Relaxed structures: LiB6C

In LiB6C, one Li atom in 8 was replaced by Be or Mg. All runs used one cell of 64 atoms, in which the atoms and the lattice relaxed.

LiB6C (Amm2), relaxed in r2SCAN+D3(BJ)-ATM:
{"group": "Amm2", "cell": {"a": 4.683, "b": 8.955, "c": 5.625}, "sites": [["B", "4c", 0.3166, 0, 0.5765], ["B", "4c", 0.3171, 0, 0.0622], ["B", "4e", 0.5, 0.1692, 0.4815], ["B", "4e", 0.5, 0.1696, 0.1568], ["B", "8f", 0.1935, 0.098, 0.32], ["C", "4c", 0.1462, 0, 0.818], ["Li", "4d", 0, 0.2061, 0.999]]}

Be substituting for Li in LiB6C (Amm2), 1 in 8, spin-polarized, relaxed in r2SCAN:
64
Lattice="-4.7056 -0.0179 -5.6296 -4.7056 0.0179 5.6296 0 8.9224 0.0286" pbc="T T T"
Li -4.706 7.063 -5.6
B -5.619 0.867 -3.815
B -3.792 0.867 -3.815
C -5.393 4.461 -3.833
C -4.019 4.461 -3.833
B -5.609 8.037 -3.788
B -3.802 8.037 -3.788
Li -4.706 2.633 -2.819
Li -4.706 6.276 -2.811
B -6.192 4.464 -2.456
B -3.22 4.464 -2.456
B -6.189 -0.007 -2.365
B -3.222 -0.007 -2.365
B -7.056 2.938 -1.912
B -2.355 2.938 -1.912
B -7.024 5.982 -1.903
B -2.387 5.982 -1.903
B -8.501 3.592 -1.018
B -5.618 3.586 -0.993
B -3.793 3.586 -0.993
B -0.91 3.592 -1.018
B -5.613 5.343 -0.993
B -3.799 5.343 -0.993
B -8.491 5.363 -1.042
B -0.921 5.363 -1.042
C -5.392 8.91 -0.977
C -4.019 8.91 -0.977
B -7.057 2.957 -0.091
B -2.354 2.957 -0.091
B -7.07 5.985 -0.097
B -2.342 5.985 -0.097
Li -4.706 1.817 -0.007
Li -4.706 7.088 -0.002
B -7.919 0.001 0.364
B -1.492 0.001 0.364
B -7.932 4.474 0.437
B -1.479 4.474 0.437
B -6.195 8.902 0.396
B -3.216 8.902 0.396
B -6.205 4.489 0.451
B -3.206 4.489 0.451
B -7.05 1.511 0.902
B -2.361 1.511 0.902
B -7.079 7.405 0.916
B -2.332 7.405 0.916
B -5.609 0.85 1.828
B -3.802 0.85 1.828
C -5.425 4.55 1.8
C -3.987 4.55 1.8
B -5.648 7.987 1.878
B -3.764 7.987 1.878
Be -4.706 6.077 2.588
B -7.054 1.513 2.727
B -2.357 1.513 2.727
Li -4.706 2.715 2.719
B -7.09 7.416 2.754
B -2.321 7.416 2.754
B -6.209 4.498 3.162
B -3.202 4.498 3.162
B -6.203 8.917 3.301
B -3.209 8.917 3.301
C -5.392 8.928 4.651
C -4.019 8.928 4.651
Li -4.706 1.851 5.611

Be substituting for Li in LiB6C (Amm2), 1 in 8, spin-polarized, relaxed in PBEsol:
64
Lattice="-4.6969 -0.019 -5.622 -4.6969 0.019 5.622 0 8.8932 0.0303" pbc="T T T"
Li -4.697 7.04 -5.589
B -5.608 0.867 -3.81
B -3.786 0.867 -3.81
C -5.386 4.446 -3.828
C -4.008 4.446 -3.828
B -5.598 8.007 -3.781
B -3.795 8.007 -3.781
Li -4.697 2.623 -2.814
Li -4.697 6.256 -2.805
B -6.179 4.449 -2.451
B -3.215 4.449 -2.451
B -6.177 -0.009 -2.364
B -3.217 -0.009 -2.364
B -7.043 2.929 -1.909
B -2.351 2.929 -1.909
B -7.013 5.962 -1.9
B -2.381 5.962 -1.9
B -8.486 3.578 -1.016
B -5.607 3.571 -0.991
B -3.787 3.571 -0.991
B -0.907 3.578 -1.016
B -8.476 5.349 -1.041
B -5.601 5.328 -0.992
B -3.792 5.328 -0.992
B -0.918 5.349 -1.041
C -5.386 8.88 -0.974
C -4.008 8.88 -0.974
B -7.045 2.948 -0.092
B -2.349 2.948 -0.092
B -7.055 5.966 -0.098
B -2.338 5.966 -0.098
Li -4.697 1.81 -0.006
Li -4.697 7.063 0.003
B -7.905 0.001 0.365
B -1.489 0.001 0.365
B -7.918 4.46 0.434
B -6.192 4.473 0.447
B -3.202 4.473 0.447
B -1.475 4.46 0.434
B -6.181 8.872 0.399
B -3.212 8.872 0.399
B -7.036 1.507 0.902
B -2.358 1.507 0.902
B -7.064 7.38 0.918
B -2.329 7.38 0.918
B -5.598 0.851 1.824
B -3.795 0.851 1.824
C -5.414 4.538 1.797
C -3.98 4.538 1.797
B -5.632 7.958 1.877
B -3.761 7.958 1.877
Be -4.697 6.071 2.61
B -7.04 1.508 2.721
B -2.353 1.508 2.721
Li -4.697 2.697 2.728
B -7.075 7.392 2.749
B -2.319 7.392 2.749
B -6.197 4.483 3.161
B -3.197 4.483 3.161
B -6.19 8.888 3.296
B -3.204 8.888 3.296
C -5.386 8.899 4.647
C -4.008 8.899 4.647
Li -4.697 1.846 5.606

Be substituting for Li in LiB6C (Amm2), 1 in 8, spin-polarized, relaxed in r2SCAN+D3(BJ)-ATM:
64
Lattice="-4.6954 -0.0179 -5.6188 -4.6954 0.0179 5.6188 0 8.8912 0.0286" pbc="T T T"
Li -4.695 7.037 -5.588
B -5.606 0.866 -3.807
B -3.784 0.866 -3.807
C -5.382 4.445 -3.826
C -4.009 4.445 -3.826
B -5.597 8.007 -3.78
B -3.794 8.007 -3.78
Li -4.695 2.623 -2.812
Li -4.695 6.255 -2.804
B -6.178 4.449 -2.451
B -3.213 4.449 -2.451
B -6.176 -0.007 -2.361
B -3.215 -0.007 -2.361
B -7.041 2.927 -1.908
B -2.35 2.927 -1.908
B -7.009 5.962 -1.898
B -2.382 5.962 -1.898
B -8.483 3.577 -1.016
B -5.605 3.571 -0.991
B -3.785 3.571 -0.991
B -0.908 3.577 -1.016
B -8.473 5.347 -1.04
B -5.6 5.326 -0.991
B -3.791 5.326 -0.991
B -0.918 5.347 -1.04
C -5.381 8.879 -0.975
C -4.009 8.879 -0.975
B -7.041 2.945 -0.091
B -2.349 2.945 -0.091
B -7.054 5.965 -0.097
B -2.337 5.965 -0.097
Li -4.695 1.811 -0.005
Li -4.695 7.063 -0.002
B -7.902 0.002 0.364
B -1.488 0.002 0.364
B -7.915 4.458 0.435
B -6.19 4.472 0.449
B -3.2 4.472 0.449
B -1.476 4.458 0.435
B -6.181 8.871 0.396
B -3.21 8.871 0.396
B -7.034 1.507 0.901
B -2.357 1.507 0.901
B -7.064 7.378 0.914
B -2.327 7.378 0.914
B -5.597 0.849 1.824
B -3.794 0.849 1.824
C -5.413 4.534 1.796
C -3.977 4.534 1.796
B -5.634 7.957 1.874
B -3.756 7.957 1.874
Be -4.695 6.06 2.584
B -7.038 1.509 2.721
B -2.352 1.509 2.721
Li -4.695 2.705 2.715
B -7.075 7.389 2.748
B -2.316 7.389 2.748
B -6.196 4.482 3.157
B -3.195 4.482 3.157
B -6.188 8.885 3.294
B -3.202 8.885 3.294
C -5.382 8.897 4.643
C -4.009 8.897 4.643
Li -4.695 1.845 5.602

Mg substituting for Li in LiB6C (Amm2), 1 in 8, spin-polarized, relaxed in r2SCAN:
64
Lattice="-4.7073 0.0091 -5.6396 -4.7073 -0.0091 5.6396 0 8.9987 -0.0144" pbc="T T T"
Li -4.707 7.161 -5.636
B -5.619 0.886 -3.836
B -3.796 0.886 -3.836
C -5.397 4.501 -3.844
C -4.017 4.501 -3.844
B -5.62 8.123 -3.846
B -3.795 8.123 -3.846
Li -4.707 2.667 -2.853
Li -4.707 6.332 -2.861
B -6.194 4.497 -2.473
B -3.221 4.497 -2.473
B -6.195 0.01 -2.383
B -3.219 0.01 -2.383
B -7.055 2.969 -1.929
B -2.36 2.969 -1.929
B -7.053 6.022 -1.931
B -2.362 6.022 -1.931
C -5.398 0.011 -1.03
C -4.016 0.011 -1.03
B -8.501 3.607 -1.014
B -5.619 3.617 -1.013
B -3.796 3.617 -1.013
B -0.914 3.607 -1.014
B -8.486 5.366 -1
B -5.618 5.381 -1.012
B -3.797 5.381 -1.012
B -0.929 5.366 -1
B -7.062 2.975 -0.105
B -2.353 2.975 -0.105
B -7.054 6.016 -0.101
B -2.361 6.016 -0.101
Li -4.707 7.198 -0.104
Li -4.707 1.841 -0.038
B -6.204 0.007 0.336
B -3.211 0.007 0.336
B -7.925 8.994 0.329
B -1.489 8.994 0.329
B -7.925 4.493 0.443
B -6.197 4.495 0.441
B -3.218 4.495 0.441
B -1.489 4.493 0.443
B -7.064 1.526 0.885
B -2.351 1.526 0.885
B -7.067 7.475 0.867
B -2.348 7.475 0.867
B -5.621 0.893 1.804
B -3.793 0.893 1.804
C -5.411 4.484 1.794
C -4.004 4.484 1.794
B -5.639 8.146 1.771
B -3.775 8.146 1.771
B -7.065 1.519 2.715
B -2.349 1.519 2.715
B -7.065 7.48 2.704
B -2.349 7.48 2.704
Li -4.707 2.676 2.769
Mg -4.707 6.373 2.792
B -6.21 4.471 3.163
B -3.205 4.471 3.163
B -6.199 0.006 3.258
B -3.216 0.006 3.258
C -5.399 8.978 4.597
C -4.016 8.978 4.597
Li -4.707 1.815 5.601

Mg substituting for Li in LiB6C (Amm2), 1 in 8, spin-polarized, relaxed in PBEsol:
64
Lattice="-4.6994 0.0098 -5.6321 -4.6994 -0.0098 5.6321 0 8.9712 -0.0156" pbc="T T T"
Li -4.699 7.138 -5.627
B -5.609 0.887 -3.832
B -3.79 0.887 -3.832
C -5.391 4.487 -3.839
C -4.007 4.487 -3.839
B -5.61 8.096 -3.844
B -3.789 8.096 -3.844
Li -4.699 6.316 -2.854
Li -4.699 2.657 -2.847
B -6.183 4.483 -2.468
B -3.216 4.483 -2.468
B -6.185 0.01 -2.384
B -3.214 0.01 -2.384
B -7.043 2.96 -1.926
B -2.356 2.96 -1.926
B -7.041 6.004 -1.927
B -2.358 6.004 -1.927
C -5.392 0.012 -1.03
C -4.006 0.012 -1.03
B -8.487 3.593 -1.013
B -5.608 3.603 -1.013
B -3.79 3.603 -1.013
B -0.912 3.593 -1.013
B -8.473 5.351 -0.998
B -5.608 5.367 -1.011
B -3.791 5.367 -1.011
B -0.926 5.351 -0.998
B -7.05 2.966 -0.106
B -2.349 2.966 -0.106
B -7.042 5.998 -0.102
B -2.357 5.998 -0.102
Li -4.699 7.176 -0.103
Li -4.699 1.836 -0.037
B -6.192 0.008 0.335
B -3.207 0.008 0.335
B -7.913 8.966 0.328
B -1.486 8.966 0.328
B -7.912 4.479 0.44
B -6.186 4.481 0.437
B -3.213 4.481 0.437
B -1.487 4.479 0.44
B -7.052 1.521 0.885
B -2.346 1.521 0.885
B -7.054 7.452 0.866
B -2.345 7.452 0.866
B -5.611 0.894 1.8
B -3.788 0.894 1.8
C -5.403 4.468 1.791
C -3.996 4.468 1.791
B -5.629 8.12 1.765
B -3.77 8.12 1.765
B -7.053 1.515 2.709
B -2.345 1.515 2.709
B -7.053 7.456 2.697
B -2.346 7.456 2.697
Li -4.699 2.66 2.775
Mg -4.699 6.364 2.797
B -6.188 0.006 3.249
B -3.211 0.006 3.249
B -6.198 4.457 3.162
B -3.201 4.457 3.162
C -5.393 8.948 4.589
C -4.006 8.948 4.589
Li -4.699 1.81 5.597

Mg substituting for Li in LiB6C (Amm2), 1 in 8, spin-polarized, relaxed in r2SCAN+D3(BJ)-ATM:
64
Lattice="-4.698 0.0087 -5.6296 -4.698 -0.0087 5.6296 0 8.9706 -0.0139" pbc="T T T"
Li -4.698 7.139 -5.626
B -5.607 0.885 -3.829
B -3.789 0.885 -3.829
C -5.387 4.487 -3.837
C -4.009 4.487 -3.837
B -5.608 8.095 -3.839
B -3.788 8.095 -3.839
Li -4.698 6.312 -2.855
Li -4.698 2.658 -2.847
B -6.182 4.482 -2.469
B -3.214 4.482 -2.469
B -6.183 0.01 -2.379
B -3.213 0.01 -2.379
B -7.041 2.959 -1.925
B -2.355 2.959 -1.925
B -7.039 6.004 -1.926
B -2.357 6.004 -1.926
C -5.388 0.012 -1.029
C -4.008 0.012 -1.029
B -8.484 3.594 -1.012
B -5.607 3.604 -1.012
B -3.789 3.604 -1.012
B -0.912 3.594 -1.012
B -8.469 5.351 -0.997
B -5.606 5.366 -1.01
B -3.79 5.366 -1.01
B -0.927 5.351 -0.997
B -7.048 2.964 -0.104
B -2.348 2.964 -0.104
B -7.04 5.999 -0.1
B -2.356 5.999 -0.1
Li -4.698 7.176 -0.103
Li -4.698 1.836 -0.037
B -6.191 0.008 0.334
B -3.205 0.008 0.334
B -7.91 8.966 0.328
B -1.486 8.966 0.328
B -7.909 4.479 0.442
B -6.184 4.481 0.44
B -3.211 4.481 0.44
B -1.487 4.479 0.442
B -7.05 1.521 0.884
B -2.346 1.521 0.884
B -7.053 7.451 0.867
B -2.343 7.451 0.867
B -5.61 0.892 1.801
B -3.786 0.892 1.801
C -5.4 4.468 1.79
C -3.996 4.468 1.79
B -5.627 8.12 1.768
B -3.769 8.12 1.768
B -7.051 1.516 2.71
B -2.344 1.516 2.71
B -7.051 7.455 2.7
B -2.345 7.455 2.7
Li -4.698 2.668 2.764
Mg -4.698 6.354 2.788
B -6.197 4.456 3.158
B -3.199 4.456 3.158
B -6.187 0.006 3.252
B -3.209 0.006 3.252
C -5.389 8.951 4.589
C -4.007 8.951 4.589
Li -4.698 1.81 5.592
